Relaxed structures from a DFT study of P on O's site in HfO2 (P42/nmc)

They can include metastable forms and reference structures, such as a clean host or a free molecule. Learned potentials proposed many of the starting structures, and made any amorphous part.

A periodic cell (Hf48O95P, charge +5), relaxed in r2SCAN:
144
Lattice="0 -7.1528 10.4038 7.1528 -10.7293 0 7.1528 10.7293 0" pbc="T T T"
O 4.498 0.768 0.179
O 8.073 0.885 0.232
O 8.08 -6.147 0.3
O 11.77 -2.67 0.325
O 4.308 -2.604 0.297
O 8.276 -2.612 0.335
O 4.39 4.371 0.315
O 8.138 4.366 0.269
O 8.174 7.844 0.277
O 4.795 -6.35 0.373
O 12.179 0.914 0.416
P 6.529 -9.424 0.796
Hf 4.515 2.544 1.198
Hf 11.586 -4.542 1.305
Hf 4.445 -4.445 1.254
Hf 0.863 -1.141 1.262
Hf 7.901 2.621 1.31
Hf 8.006 -4.35 1.356
Hf 11.526 -1.006 1.428
Hf 4.333 -0.904 1.402
Hf 7.935 -0.87 1.353
Hf 8.008 6.112 1.362
Hf 8.391 -7.761 1.519
Hf 11.339 2.776 1.489
O 6.264 -8.322 1.937
O 2.705 -4.613 2.332
O 9.774 -4.4 2.35
O 6.156 -0.915 2.328
O 13.415 -0.733 2.32
O 6.177 2.744 2.33
O 6.253 6.487 2.286
O 10.106 -7.75 2.442
O 6.201 -4.495 2.398
O 2.568 -0.797 2.38
O 9.747 -0.825 2.369
O 9.599 2.744 2.439
O 4.404 0.894 2.83
O 4.466 -6.477 2.936
O 8.011 -6.312 2.908
O 4.372 -2.655 2.889
O 0.893 -2.619 2.873
O 7.961 -2.632 2.901
O 11.573 -2.513 2.935
O 7.926 0.883 2.851
O 11.523 1.043 2.91
O 7.937 4.575 2.91
O 8.13 -9.45 2.964
O 11.67 -5.884 2.981
Hf 2.594 -6.235 3.933
Hf 13.386 -2.728 3.925
Hf 6.165 -2.589 3.913
Hf 6.159 0.912 3.929
Hf 9.725 0.901 3.906
Hf 6.263 -9.868 3.973
Hf 9.908 -6.162 3.969
Hf 6.227 -6.078 4.005
Hf 2.617 -2.666 3.99
Hf 9.762 -2.622 3.951
Hf 2.663 0.881 3.976
Hf 6.209 4.475 3.982
O 6.244 -7.984 4.796
O 6.291 -11.652 4.945
O 6.017 2.676 4.865
O 9.779 -8.004 4.98
O 2.629 -4.476 4.965
O 13.401 -4.461 4.957
O 9.791 -4.384 4.981
O 6.238 -4.333 4.996
O 2.569 -0.884 4.973
O 6.185 -0.852 4.959
O 9.856 -0.824 4.968
O 9.887 2.677 5
O 8.016 0.925 5.443
O 4.611 -9.838 5.498
O 7.963 -9.832 5.514
O 4.521 -6.179 5.465
O 7.97 -6.17 5.463
O 11.512 -6.231 5.506
O 0.893 -2.719 5.513
O 11.618 -2.669 5.52
O 4.394 -2.649 5.495
O 8.056 -2.595 5.488
O 4.35 0.852 5.483
O 8.044 4.4 5.481
Hf 4.54 -8.001 6.403
Hf 8.041 -7.978 6.411
Hf 8.05 -11.627 6.523
Hf 11.515 -8.068 6.45
Hf 0.931 -4.481 6.522
Hf 4.496 -4.409 6.536
Hf 8.036 -4.372 6.496
Hf 11.605 -4.422 6.519
Hf 11.645 -0.862 6.514
Hf 8.072 -0.84 6.53
Hf 8.228 2.642 6.543
Hf 4.459 -0.895 6.561
O 6.269 2.64 7.347
O 13.41 -4.787 7.439
O 9.826 -11.834 7.543
O 6.285 -8.179 7.479
O 9.853 -1.02 7.546
O 6.263 -11.806 7.591
O 2.837 -8.161 7.587
O 9.729 -8.161 7.565
O 2.73 -4.558 7.595
O 6.272 -4.47 7.554
O 9.801 -4.522 7.579
O 6.272 -0.925 7.56
O 4.568 -6.334 8.004
O 8.003 -6.33 8.017
O 8.02 -13.628 8.136
O 8.086 -10.062 8.147
O 4.494 -10.021 8.115
O 1.031 -6.443 8.062
O 11.505 -6.441 8.059
O 4.486 -2.75 8.114
O 8.056 -2.738 8.09
O 4.478 0.85 8.099
O 8.085 0.855 8.069
O 11.694 -2.91 8.17
Hf 13.403 -6.524 8.626
Hf 6.288 -9.822 9.018
Hf 2.829 -6.304 9.002
Hf 9.723 -6.284 9.024
Hf 2.712 -9.889 9.148
Hf 6.286 -6.34 9.094
Hf 6.267 -2.756 9.082
Hf 9.846 -2.767 9.072
Hf 2.676 -2.667 9.117
Hf 6.264 0.749 9.116
Hf 6.29 -13.299 9.178
Hf 9.859 -9.779 9.17
O 6.821 -15.568 9.994
O 6.587 2.616 9.971
O 9.976 -11.611 10.111
O 6.39 -8.114 10.106
O 6.236 -4.541 10.148
O 10.054 -1.026 10.101
O 6.276 -11.502 10.199
O 2.409 -7.945 10.181
O 10.119 -7.93 10.168
O 10.056 -4.589 10.214
O 6.263 -1.018 10.155
O 2.554 -4.663 10.288

A periodic cell (Hf48O95P, charge +4, atomic moments summing to 0.7 μB), relaxed in r2SCAN:
144
Lattice="0 -7.1528 10.4038 7.1528 -10.7293 0 7.1528 10.7293 0" pbc="T T T"
O 4.453 0.769 0.179
O 8.066 0.871 0.225
O 4.689 -6.284 0.343
O 8.032 -6.14 0.296
O 11.636 -2.715 0.306
O 4.24 -2.579 0.294
O 8.291 -2.602 0.333
O 4.374 4.346 0.304
O 8.097 4.374 0.267
O 8.145 7.846 0.254
O 12.145 1.001 0.445
P 6.598 -9.214 0.629
Hf 0.851 -1.139 1.223
Hf 4.523 2.537 1.201
Hf 11.593 -4.568 1.268
Hf 4.425 -4.407 1.25
Hf 8.019 -4.349 1.346
Hf 11.606 -0.974 1.328
Hf 7.918 2.616 1.287
Hf 8.008 6.119 1.34
Hf 4.381 -0.897 1.411
Hf 7.987 -0.87 1.363
Hf 8.399 -7.758 1.54
Hf 11.336 2.793 1.463
O 6.247 -8.203 1.884
O 6.244 6.506 2.241
O 2.69 -4.55 2.324
O 9.803 -4.378 2.33
O 6.2 -0.93 2.327
O 2.569 -0.75 2.324
O 9.812 -0.775 2.318
O 13.456 -0.643 2.286
O 6.189 2.748 2.326
O 6.207 -4.457 2.381
O 9.598 2.768 2.424
O 10.132 -7.831 2.48
O 0.893 -2.583 2.842
O 4.457 0.867 2.836
O 7.95 0.887 2.849
O 4.461 -6.427 2.922
O 8.033 -6.261 2.923
O 4.388 -2.623 2.881
O 8.008 -2.616 2.897
O 11.618 -2.444 2.913
O 11.551 1.12 2.936
O 7.949 4.608 2.914
O 8.111 -9.419 2.969
O 11.675 -5.91 2.961
Hf 6.261 -9.848 3.925
Hf 2.606 -6.23 3.938
Hf 13.401 -2.706 3.903
Hf 6.2 -2.597 3.907
Hf 9.824 -2.627 3.915
Hf 2.677 0.912 3.937
Hf 6.203 0.918 3.941
Hf 9.764 0.905 3.899
Hf 9.919 -6.17 3.972
Hf 6.221 -6.086 3.985
Hf 2.626 -2.657 3.963
Hf 6.223 4.474 3.967
O 6.252 -7.975 4.791
O 6.278 -11.63 4.918
O 13.423 -4.452 4.893
O 2.65 -4.45 4.947
O 2.615 -0.864 4.932
O 6.205 -0.85 4.946
O 9.861 -0.844 4.936
O 6.179 2.685 4.904
O 9.773 -8 4.989
O 6.23 -4.351 4.982
O 9.822 -4.388 4.963
O 9.878 2.684 4.975
O 4.573 -9.836 5.485
O 7.974 -9.834 5.507
O 11.539 -6.261 5.482
O 4.499 -6.191 5.463
O 7.984 -6.169 5.467
O 0.887 -2.697 5.475
O 11.634 -2.675 5.497
O 4.411 -2.649 5.478
O 8.042 -2.616 5.471
O 4.387 0.889 5.462
O 8.044 0.9 5.45
O 8.088 4.426 5.49
Hf 4.489 -8.012 6.404
Hf 8.028 -7.984 6.399
Hf 8.028 -11.618 6.505
Hf 11.498 -8.061 6.488
Hf 0.885 -4.467 6.496
Hf 4.464 -4.407 6.522
Hf 8.022 -4.378 6.492
Hf 11.596 -4.436 6.503
Hf 4.427 -0.884 6.521
Hf 8.056 -0.864 6.52
Hf 11.632 -0.862 6.487
Hf 8.132 2.653 6.52
O 13.389 -4.891 7.318
O 6.228 2.587 7.413
O 9.802 -11.882 7.494
O 6.264 -8.17 7.469
O 6.255 -4.474 7.536
O 6.241 -0.981 7.525
O 9.852 -1.046 7.514
O 6.241 -11.756 7.573
O 2.772 -8.156 7.551
O 9.716 -8.168 7.558
O 2.682 -4.576 7.571
O 9.795 -4.529 7.56
O 4.534 -6.337 8.007
O 7.983 -6.333 8.018
O 7.966 -13.618 8.102
O 8.077 -10.064 8.143
O 4.46 -9.993 8.098
O 0.969 -6.462 8.104
O 11.479 -6.441 8.061
O 11.701 -2.92 8.138
O 4.448 -2.801 8.11
O 8.052 -2.753 8.092
O 4.433 0.794 8.071
O 8.049 0.81 8.062
Hf 13.364 -6.518 8.721
Hf 6.267 -9.818 8.984
Hf 2.781 -6.29 8.991
Hf 9.708 -6.261 9.021
Hf 2.673 -9.86 9.132
Hf 6.258 -6.36 9.081
Hf 6.247 -2.772 9.058
Hf 2.628 -2.693 9.087
Hf 9.86 -2.746 9.06
Hf 6.227 0.729 9.077
Hf 6.265 -13.273 9.201
Hf 9.851 -9.78 9.188
O 6.526 -15.341 9.802
O 9.926 -11.651 10.079
O 6.346 -8.124 10.11
O 2.321 -7.94 10.122
O 10.129 -7.917 10.133
O 6.229 -4.564 10.134
O 6.21 -1.027 10.127
O 9.999 -1.001 10.08
O 6.385 2.501 10.051
O 6.248 -11.464 10.201
O 10 -4.566 10.203
O 2.515 -4.644 10.262

A periodic cell (Hf48O95P, charge +7), relaxed in r2SCAN:
144
Lattice="0 -7.1528 10.4038 7.1528 -10.7293 0 7.1528 10.7293 0" pbc="T T T"
O 8.1 -6.03 0.188
O 8.143 -2.615 0.179
O 8.098 0.867 0.226
O 8.1 7.816 0.21
O 4.917 -6.407 0.347
O 4.309 -2.628 0.316
O 4.392 0.893 0.263
O 4.388 4.395 0.288
O 8.143 4.366 0.265
O 12.121 -2.551 0.386
O 12.149 0.892 0.488
P 6.596 -9.835 1.01
Hf 4.469 -4.455 1.238
Hf 11.642 -4.501 1.234
Hf 8.276 -7.72 1.298
Hf 1.117 -1.228 1.305
Hf 4.444 -0.872 1.325
Hf 7.941 -0.89 1.306
Hf 7.935 2.623 1.331
Hf 4.459 2.652 1.346
O 8.201 -9.837 1.42
Hf 8.017 -4.309 1.36
Hf 11.451 -0.963 1.431
Hf 11.446 2.74 1.441
Hf 8.002 6.085 1.384
O 6.348 -8.589 2.159
O 13.504 -0.351 2.162
O 2.693 -4.611 2.33
O 9.856 -4.336 2.297
O 6.211 -0.976 2.339
O 6.234 -4.539 2.358
O 9.678 -0.955 2.366
O 6.215 2.726 2.38
O 9.676 2.736 2.391
O 6.223 6.319 2.4
O 9.869 -8.105 2.474
O 2.717 -0.85 2.475
O 8.027 -6.311 2.838
O 7.948 0.881 2.84
O 4.518 -6.514 2.927
O 4.428 -2.766 2.884
O 7.976 -2.722 2.869
O 0.865 -2.628 2.856
O 11.675 -2.407 2.949
O 4.527 0.879 2.884
O 11.423 0.888 2.923
O 4.43 4.528 2.877
O 7.962 4.516 2.913
Hf 2.631 -6.267 3.925
Hf 6.197 -2.618 3.905
Hf 9.801 -2.648 3.918
Hf 9.676 0.903 3.946
Hf 9.852 -6.243 3.97
Hf 6.252 -6.102 3.981
Hf 13.4 -2.833 4.019
Hf 2.688 -2.696 3.961
Hf 2.852 0.886 4.031
Hf 6.247 0.918 3.979
Hf 6.189 4.436 3.953
Hf 6.01 -9.846 4.066
O 6.243 -7.987 4.848
O 6.267 -11.68 4.87
O 9.799 -4.444 4.94
O 9.807 -8.031 5.001
O 2.64 -4.478 4.97
O 13.369 -4.547 5.04
O 6.261 -4.374 4.989
O 2.631 -0.919 4.995
O 6.2 -0.871 4.98
O 9.867 -0.851 4.976
O 6.133 2.671 4.99
O 9.874 2.66 4.992
O 7.994 -9.83 5.178
O 7.997 -6.216 5.446
O 4.576 -9.839 5.538
O 11.532 -6.252 5.494
O 4.489 -6.194 5.468
O 0.848 -2.729 5.465
O 4.412 -2.662 5.472
O 11.613 -2.71 5.496
O 8.074 -2.619 5.464
O 4.344 0.882 5.488
O 8.012 0.917 5.462
O 8.067 4.427 5.489
Hf 8.027 -11.624 6.391
Hf 8 -8.057 6.373
Hf 4.458 -7.981 6.474
Hf 11.567 -8.036 6.543
Hf 0.96 -4.487 6.545
Hf 11.569 -4.459 6.519
Hf 4.465 -4.432 6.508
Hf 8.013 -4.413 6.483
Hf 8.033 -0.87 6.521
Hf 11.563 -0.931 6.546
Hf 4.435 -0.927 6.56
Hf 8.13 2.675 6.574
O 6.266 -11.724 7.514
O 9.778 -11.607 7.541
O 6.247 -8.053 7.489
O 9.732 -8.057 7.548
O 2.751 -8.066 7.594
O 9.78 -4.464 7.565
O 13.384 -4.514 7.599
O 2.742 -4.446 7.59
O 6.231 -4.442 7.566
O 9.788 -0.893 7.566
O 6.253 -0.809 7.584
O 6.261 2.736 7.566
O 7.995 -9.855 7.898
O 1.006 -6.257 8.036
O 4.499 -6.269 8.047
O 7.987 -6.24 8.022
O 8.055 -13.478 8.061
O 4.481 -9.926 8.091
O 11.514 -6.305 8.055
O 8.009 -2.68 8.068
O 11.605 -2.685 8.098
O 4.479 -2.601 8.064
O 8.057 0.947 8.082
O 4.469 0.952 8.107
Hf 13.406 -6.263 8.708
Hf 6.261 -9.759 9.008
Hf 9.761 -9.786 8.988
Hf 9.712 -6.286 9.029
Hf 6.268 -13.209 9.05
Hf 2.712 -9.929 9.123
Hf 2.793 -6.259 9.081
Hf 6.261 -6.267 9.075
Hf 6.237 -2.789 9.096
Hf 9.789 -2.777 9.073
Hf 2.683 -2.606 9.096
Hf 6.272 0.697 9.095
O 6.208 -11.466 10.124
O 10.117 -11.484 10.072
O 6.228 -8.039 10.133
O 10.078 -1.053 10.108
O 2.544 -8.024 10.188
O 10.104 -7.997 10.158
O 10.095 -4.575 10.178
O 2.554 -4.483 10.189
O 6.249 -4.524 10.185
O 6.24 -1.052 10.169
O 6.897 -15.741 10.268
O 6.889 3.209 10.267

A periodic cell (Hf48O95P, charge +6, atomic moments summing to 0.6 μB), relaxed in r2SCAN:
144
Lattice="0 -7.1528 10.4038 7.1528 -10.7293 0 7.1528 10.7293 0" pbc="T T T"
O 4.48 0.886 0.22
O 8.042 0.875 0.244
O 4.705 -6.346 0.318
O 8.084 -6.144 0.282
O 4.334 -2.632 0.302
O 8.14 -2.62 0.275
O 12.009 -2.539 0.338
O 4.341 4.394 0.302
O 8.127 4.381 0.282
O 7.992 7.971 0.292
O 12.046 0.897 0.39
P 6.443 -9.771 0.867
Hf 11.634 -4.506 1.295
Hf 4.449 -4.437 1.295
Hf 4.478 -0.865 1.293
Hf 7.934 -0.871 1.331
Hf 4.492 2.634 1.308
Hf 7.927 2.632 1.329
Hf 8.02 6.14 1.325
Hf 8.236 -7.847 1.401
Hf 8.023 -4.359 1.353
Hf 1.072 -1.086 1.404
Hf 11.366 2.767 1.445
Hf 11.397 -0.958 1.453
O 6.219 -8.525 2.036
O 13.417 -0.333 2.02
O 6.237 -4.606 2.342
O 9.823 -4.428 2.345
O 6.264 6.427 2.349
O 9.966 -7.917 2.416
O 2.653 -4.506 2.357
O 2.801 -0.983 2.421
O 6.202 -0.959 2.367
O 9.651 -0.961 2.413
O 6.209 2.724 2.382
O 9.642 2.738 2.427
O 8.181 -9.801 2.891
O 4.459 -6.458 2.908
O 7.989 -6.416 2.897
O 4.475 -2.837 2.91
O 7.967 -2.77 2.906
O 0.835 -2.476 2.921
O 11.626 -2.468 2.916
O 4.466 0.894 2.864
O 7.949 0.881 2.877
O 11.439 0.881 2.902
O 4.505 4.645 2.896
O 7.963 4.558 2.892
Hf 9.874 -6.254 3.93
Hf 2.596 -6.248 3.942
Hf 2.694 -2.672 3.947
Hf 9.778 -2.663 3.949
Hf 6.212 -2.614 3.94
Hf 6.247 -9.84 3.955
Hf 6.225 -6.103 3.987
Hf 13.378 -2.823 4.007
Hf 2.713 0.879 3.96
Hf 6.203 0.898 3.979
Hf 9.718 0.898 3.962
Hf 6.227 4.428 3.963
O 6.212 -11.664 4.809
O 6.244 -7.99 4.803
O 9.761 -8.06 4.979
O 2.63 -4.466 4.977
O 9.825 -4.459 4.964
O 13.34 -4.548 4.996
O 6.239 -4.368 5.004
O 2.593 -0.889 4.99
O 6.223 -0.881 4.995
O 9.864 -0.865 4.987
O 6.205 2.663 4.983
O 9.849 2.681 4.999
O 4.567 -9.821 5.494
O 7.905 -9.846 5.486
O 11.527 -6.301 5.484
O 4.492 -6.195 5.471
O 7.985 -6.199 5.464
O 0.821 -2.717 5.495
O 11.607 -2.701 5.496
O 4.386 -2.64 5.494
O 8.089 -2.633 5.493
O 4.416 0.876 5.504
O 8.044 0.895 5.498
O 8.059 4.438 5.465
Hf 4.487 -8.022 6.445
Hf 8.007 -8.021 6.426
Hf 8.049 -11.637 6.49
Hf 11.546 -8.081 6.522
Hf 0.981 -4.469 6.518
Hf 11.536 -4.468 6.491
Hf 4.488 -4.421 6.519
Hf 8.021 -4.421 6.495
Hf 11.601 -0.878 6.48
Hf 8.129 2.664 6.535
Hf 4.437 -0.896 6.574
Hf 8.072 -0.877 6.559
O 6.245 -11.753 7.525
O 6.25 -8.097 7.497
O 13.401 -4.53 7.498
O 9.796 -11.676 7.576
O 2.758 -8.085 7.589
O 9.745 -8.085 7.57
O 9.76 -4.474 7.583
O 2.747 -4.446 7.6
O 6.257 -4.436 7.574
O 9.846 -0.914 7.575
O 6.256 -0.817 7.598
O 6.25 2.701 7.552
O 1.022 -6.269 7.974
O 4.527 -6.262 8.027
O 7.987 -6.28 8.039
O 11.499 -6.283 8.036
O 8.047 -13.5 8.115
O 4.474 -9.916 8.094
O 8.024 -9.926 8.076
O 11.62 -2.786 8.119
O 4.484 -2.639 8.102
O 8.036 -2.645 8.092
O 4.45 0.905 8.117
O 8.066 0.919 8.114
Hf 13.416 -6.241 8.6
Hf 6.251 -9.792 9.04
Hf 2.795 -6.269 9.011
Hf 9.714 -6.27 9.031
Hf 6.255 -13.27 9.078
Hf 2.711 -9.865 9.135
Hf 9.782 -9.786 9.086
Hf 6.252 -6.273 9.103
Hf 6.257 -2.766 9.086
Hf 9.828 -2.732 9.104
Hf 2.679 -2.646 9.145
Hf 6.26 0.699 9.104
O 6.796 -15.647 10.148
O 6.229 -11.522 10.137
O 10.02 -11.524 10.137
O 6.246 -8.063 10.141
O 10.031 -7.97 10.199
O 2.515 -7.936 10.227
O 2.486 -4.62 10.227
O 10 -4.578 10.209
O 6.25 -4.498 10.175
O 6.238 -1.036 10.177
O 9.912 -0.965 10.151
O 6.949 3.334 10.197

A periodic cell (Hf20O39P, charge +7), relaxed in r2SCAN:
60
Lattice="3.5764 7.1528 -5.2019 3.5764 7.1528 5.2019 7.1528 -3.5764 -5.2019" pbc="T T T"
O 9.891 3.247 -8.308
O 9.893 5.721 -8.287
O 7.852 4.504 -7.451
Hf 6.08 4.54 -6.478
Hf 9.674 4.521 -6.317
O 9.697 2.637 -5.515
O 10.171 6.383 -5.516
O 6.8 -1.39 -5.418
O 6.261 2.798 -5.322
O 6.226 6.278 -5.246
O 7.917 0.956 -5.069
O 8.105 8.115 -4.985
O 11.889 8.296 -5.038
O 8.263 4.628 -4.826
P 6.528 -2.655 -4.283
Hf 11.696 6.33 -3.97
Hf 4.472 2.652 -3.925
Hf 7.935 2.766 -3.927
Hf 4.618 6.033 -3.88
O 4.57 8.078 -3.878
Hf 8.185 -0.603 -3.834
Hf 7.926 6.407 -3.757
Hf 7.972 9.854 -3.796
Hf 11.461 9.831 -3.725
O 9.775 2.68 -2.856
O 9.828 6.405 -2.831
O 2.826 2.571 -2.653
O 6.142 2.741 -2.683
O 9.75 9.746 -2.663
O 6.172 6.362 -2.576
O 6.227 9.86 -2.606
O 11.737 8.11 -2.472
O 8.009 11.627 -2.462
O 7.951 0.905 -2.427
O 4.329 4.595 -2.434
O 4.647 0.632 -2.306
O 7.905 4.544 -2.344
O 8.02 8.061 -2.344
Hf 9.849 4.527 -1.829
Hf 2.873 0.881 -1.338
Hf 6.087 4.493 -1.335
Hf 9.879 8.141 -1.335
Hf 6.242 11.516 -1.325
Hf 2.648 4.325 -1.179
Hf 6.351 1.102 -1.118
Hf 6.437 7.922 -1.057
O 10.439 3.281 -0.244
O 4.482 7.847 -0.224
O 2.567 2.601 -0.059
O 6.246 9.744 -0.064
O 6.384 2.864 -0.022
O 6.39 6.087 0.019
O 7.902 11.565 0.127
O 4.361 4.42 0.156
O 8.174 7.933 0.239
O 8.509 4.477 0.479
Hf 4.393 6.261 1.192
Hf 7.844 6.235 1.539
O 4.463 8.148 2.417
O 6.106 6.359 2.554

A periodic cell (Hf20O39P, charge +6, net moment 1 μB), relaxed in HSE06:
60
Lattice="3.5764 7.1528 -5.2019 3.5764 7.1528 5.2019 7.1528 -3.5764 -5.2019" pbc="T T T"
O 9.8 3.252 -8.43
O 7.833 4.456 -7.545
Hf 9.831 4.483 -6.467
Hf 6.173 4.592 -6.395
O 9.663 2.628 -5.578
O 10.111 6.358 -5.612
O 6.254 2.746 -5.362
O 6.147 6.424 -5.28
O 7.922 0.859 -5.007
O 4.351 4.461 -4.963
O 8.11 4.609 -4.992
O 8.155 8.122 -5.029
O 11.879 8.238 -5.03
P 6.385 -2.651 -4.426
Hf 4.487 2.586 -4.015
Hf 7.964 2.747 -4.011
Hf 11.712 6.236 -4.026
Hf 7.983 6.38 -3.908
Hf 8.164 -0.775 -3.761
Hf 4.591 6.167 -3.789
Hf 8.023 9.804 -3.793
Hf 11.407 9.781 -3.721
O 6.206 -1.431 -3.2
O 9.803 2.643 -2.898
O 9.831 6.328 -2.941
O 2.869 2.666 -2.71
O 6.098 2.725 -2.72
O 6.314 6.187 -2.711
O 9.718 9.677 -2.661
O 6.312 9.946 -2.68
O 7.937 4.389 -2.455
O 4.616 0.636 -2.38
O 7.959 0.832 -2.419
O 7.974 7.991 -2.379
O 4.609 8.051 -2.398
O 11.694 8.108 -2.426
O 8.083 11.647 -2.385
O 4.286 4.779 -2.304
Hf 9.853 4.503 -1.898
Hf 2.805 0.905 -1.442
Hf 6.106 4.457 -1.421
Hf 9.831 8.075 -1.313
Hf 6.281 11.526 -1.323
Hf 6.325 1.095 -1.172
Hf 2.582 4.263 -1.151
Hf 6.247 7.909 -1.247
O 10.465 3.308 -0.297
O 10.304 5.77 -0.299
O 6.271 9.713 -0.159
O 2.444 2.443 -0.066
O 6.279 6.098 -0.085
O 6.368 2.849 -0.049
O 4.281 4.343 0.214
O 4.402 7.932 0.167
O 8.227 7.891 0.203
O 8.414 4.45 0.348
Hf 4.43 6.142 1.24
Hf 7.801 6.248 1.44
O 6.12 6.323 2.504
O 4.577 8.194 2.646

A periodic cell (Hf20O39P, charge +4, net moment 1 μB), relaxed in HSE06:
60
Lattice="3.5764 7.1528 -5.2019 3.5764 7.1528 5.2019 7.1528 -3.5764 -5.2019" pbc="T T T"
O 9.824 3.116 -8.271
O 7.906 4.573 -7.537
Hf 9.838 4.477 -6.545
Hf 6.193 4.571 -6.422
O 10.051 6.306 -5.657
O 13.764 9.806 -5.688
O 9.877 2.673 -5.617
O 6.278 2.688 -5.396
O 6.092 6.449 -5.33
O 8.013 4.584 -4.989
O 8.195 8.12 -4.977
O 8.096 0.956 -4.914
O 4.523 4.396 -4.94
O 11.738 8.121 -4.917
P 6.554 -2.184 -4.549
Hf 7.912 2.796 -3.957
Hf 4.469 2.592 -3.949
Hf 4.436 6.189 -3.918
Hf 11.672 6.201 -3.926
Hf 7.976 6.34 -3.859
Hf 8.125 9.821 -3.791
Hf 11.552 9.826 -3.784
Hf 8.335 -0.689 -3.663
O 6.232 -1.216 -3.24
O 9.772 2.745 -3.049
O 9.822 6.218 -3.025
O 6.209 6.285 -2.767
O 2.807 2.661 -2.713
O 6.158 2.706 -2.741
O 9.821 9.779 -2.709
O 6.447 9.86 -2.637
O 4.598 0.706 -2.362
O 7.908 4.475 -2.409
O 4.301 4.691 -2.403
O 11.676 8.115 -2.361
O 8.073 11.677 -2.407
O 8.052 0.867 -2.306
O 8.066 7.967 -2.341
O 4.567 8.214 -2.312
Hf 9.814 4.346 -1.713
Hf 2.789 0.918 -1.397
Hf 6.077 4.509 -1.447
Hf 9.857 8.078 -1.298
Hf 2.603 4.323 -1.168
Hf 6.262 7.979 -1.24
Hf 6.317 11.554 -1.199
Hf 6.35 1.059 -1.129
O 10.122 6.155 -0.463
O 2.491 2.503 -0.06
O 6.459 2.886 -0.112
O 6.3 6.104 -0.13
O 6.293 9.774 -0.113
O 4.354 4.329 0.173
O 8.13 7.955 0.23
O 4.543 7.97 0.277
O 8.528 4.558 0.373
Hf 4.396 6.138 1.199
Hf 7.777 6.302 1.429
O 6.103 6.363 2.464
O 4.533 8.213 2.891

A periodic cell (Hf20O39P, charge +2, net moment 1 μB), relaxed in HSE06:
60
Lattice="3.5764 7.1528 -5.2019 3.5764 7.1528 5.2019 7.1528 -3.5764 -5.2019" pbc="T T T"
O 9.528 2.548 -7.859
O 7.976 4.503 -7.701
Hf 6.253 4.432 -6.528
Hf 9.738 4.423 -6.5
O 5.955 2.623 -5.676
O 6.748 6.212 -5.742
O 9.999 2.674 -5.352
O 9.86 6.19 -5.383
O 13.373 9.91 -5.287
O 8.063 4.316 -5.07
O 4.507 4.58 -5.062
O 8.196 8.133 -5.079
O 8.065 1.141 -4.952
O 11.626 8.058 -4.904
Hf 4.485 2.635 -4.056
Hf 7.949 6.207 -4
Hf 11.518 9.98 -4.042
Hf 11.616 6.332 -3.872
Hf 7.876 9.787 -3.867
Hf 7.951 -0.486 -3.839
Hf 8.216 2.814 -3.748
Hf 4.179 5.99 -3.601
O 6.279 2.925 -3.12
O 6.15 5.91 -3.098
O 9.785 9.663 -2.998
O 2.665 2.352 -2.942
O 9.818 6.09 -2.827
O 6.136 9.827 -2.794
O 6.338 -0.953 -2.717
O 10.025 2.898 -2.716
O 4.807 0.963 -2.541
O 7.878 7.893 -2.492
O 8.078 11.624 -2.471
O 4.238 4.291 -2.39
O 8.019 4.492 -2.419
O 8.12 1.074 -2.326
O 4.391 7.694 -2.229
O 11.56 7.73 -2.237
Hf 3.09 0.898 -1.474
Hf 6.132 4.426 -1.499
Hf 9.682 8.02 -1.457
Hf 9.634 4.579 -1.271
Hf 6.392 11.752 -1.253
Hf 6.388 0.825 -1.166
Hf 2.527 4.487 -1.195
Hf 6.146 8.102 -1.212
O 6.525 2.713 -0.454
O 6.055 6.193 -0.446
O 6.3 9.949 -0.275
O 2.649 2.663 -0.21
O 9.883 6.395 -0.14
O 7.884 7.962 0.128
O 4.515 4.303 0.169
O 8.068 4.623 0.157
P 1.226 0.889 0.358
O 4.593 8.079 0.425
Hf 4.574 6.131 1.119
Hf 8.15 6.309 1.324
O 6.286 6.526 2.206
O 4.565 8.053 3.919

A periodic cell (Hf20O39P, net moment 1 μB), relaxed in HSE06:
60
Lattice="3.5764 7.1528 -5.2019 3.5764 7.1528 5.2019 7.1528 -3.5764 -5.2019" pbc="T T T"
O 9.538 2.534 -7.923
O 7.974 4.459 -7.667
Hf 6.294 4.357 -6.477
Hf 9.725 4.429 -6.491
Hf 9.876 7.933 -6.29
O 6.764 6.189 -5.828
O 6.175 2.559 -5.533
O 10.025 2.723 -5.412
O 13.293 9.774 -5.362
O 9.82 6.12 -5.331
O 4.545 4.519 -5.053
O 8.056 4.319 -4.995
O 8.193 8.045 -4.997
O 8.275 1.024 -4.807
P 4.868 8.022 -4.796
O 11.45 7.987 -4.752
Hf 4.488 2.625 -4.022
Hf 7.899 6.232 -4.024
Hf 7.96 9.832 -4.005
Hf 11.495 9.92 -4.027
Hf 7.899 -0.572 -3.746
Hf 8.096 2.76 -3.731
Hf 4.151 5.981 -3.703
Hf 11.5 6.229 -3.706
O 6.148 5.914 -3.1
O 2.708 2.51 -3.038
O 6.234 2.925 -3.007
O 9.785 9.671 -2.902
O 6.215 10.04 -2.929
O 9.938 2.728 -2.78
O 9.638 6.208 -2.766
O 6.247 -0.941 -2.662
O 4.734 0.979 -2.498
O 7.807 7.989 -2.493
O 8.18 11.698 -2.424
O 4.295 4.402 -2.346
O 8.061 4.382 -2.313
O 8.022 1.019 -2.212
O 4.386 7.799 -2.24
O 11.527 7.707 -2.103
Hf 2.889 0.929 -1.538
Hf 9.595 7.996 -1.451
Hf 6.154 4.464 -1.437
Hf 6.421 11.676 -1.384
Hf 2.559 4.509 -1.202
Hf 9.762 4.507 -1.237
Hf 6.142 8.1 -1.236
O 3.063 2.73 -0.469
O 6.185 6.257 -0.444
O 6.381 9.93 -0.382
O 6.356 2.705 -0.341
O 9.892 6.38 -0.112
O 7.956 7.992 0.122
O 8.095 4.567 0.213
O 4.625 4.475 0.251
O 4.615 8.12 0.356
Hf 4.532 6.247 1.203
Hf 8.123 6.297 1.302
O 6.314 6.554 2.124
O 4.445 8.196 3.067
